Crystal record: RuW3CN3 (Amm2)

This crystal was derived from NbW3CN3 (Amm2; itself made from WN by substitution) by replacing Nb by Ru.

How was it computed?
The DFT code relaxed the cell in r2SCAN, with the DFT code's soft PAW datasets, plane waves to 500 eV, Gaussian smearing of 0.1 eV. A copy was also relaxed with the hybrid HSE06 and PBEsol.

Computing times, on virtual CPUs of a shared Intel Xeon server
Method | k-points | One run
r2SCAN | 14×8×8 | 3.9 min on 1 CPU
PBEsol | 14×8×8 | 2.1 min on 1 CPU
HSE06 | 11×7×7 | 92 s on 6 CPUs
PBEsol+DMFT (w2dynamics) | 14×8×8 | not given
One run is the wall time to compute the 8-atom cell from scratch, at fixed geometry with those k-points, plus any analysis of its bands, orbitals and charges, which differs between methods. DMFT's k-points and times are for primitive cells, which can have fewer atoms, and one run covers its bands and all the iterations of its loop.

A machine-learned potential finds that this structure, once disturbed, distorts and gains at least 43 meV per atom. The formation energy's elemental references include diamond-cubic C. HSE06 tends to make a metal's bands too wide and its moments too large, so a GGA is often nearer to measurement. The density of states is a broadened average over interpolated bands, and can be 20% or more from the value at the Fermi level itself.

Where are the atoms?
The crystal is orthorhombic (Amm2). Its primitive cell in JSON:
{"lattice_angstrom": [[2.8338, 0.0, 0.0], [0.0, 2.8677, 5.0568], [0.0, -2.8677, 5.0568]], "species": ["C", "N", "N", "N", "Ru", "W", "W", "W"], "fractional": [[0.0, 0.172, 0.172], [0.0, 0.1713, 0.6444], [0.0, 0.6615, 0.6615], [0.0, 0.6444, 0.1713], [0.5, 0.0237, 0.0237], [0.5, 0.495, 0.0058], [0.5, 0.493, 0.493], [0.5, 0.0058, 0.495]]}

What does the calculation predict?
Property | r2SCAN | HSE06 | PBEsol
Formation energy (eV/atom) | −0.054 | 0.048 | −0.128
Volume per atom (Å³) | 10.27 | 10.15 | 10.11
Density of states at E_F (states/eV per atom) | 0.43 | 0.26 | 0.51
Highest phonon at Γ (cm⁻¹) | n/a | n/a | 670

It has no band gap in r2SCAN, and the states at the Fermi level are mainly W d and Ru d. It has none in HSE06 either. Dynamical mean-field theory (PBEsol+DMFT in w2dynamics; U = 4.8 eV and J = 0.62 eV on Ru d; a static U of 6 eV on N p) describes the paramagnet at 600 K. Such results depend on U and J, and some true Mott insulators stay metals. The paramagnet is a Fermi liquid. It has a mass enhancement of 1.1 and no large unscreened d moment.

What is known of its stability?
At 0 K, PBEsol finds it unstable, with imaginary vibration at the zone centre (down to 158i cm⁻¹).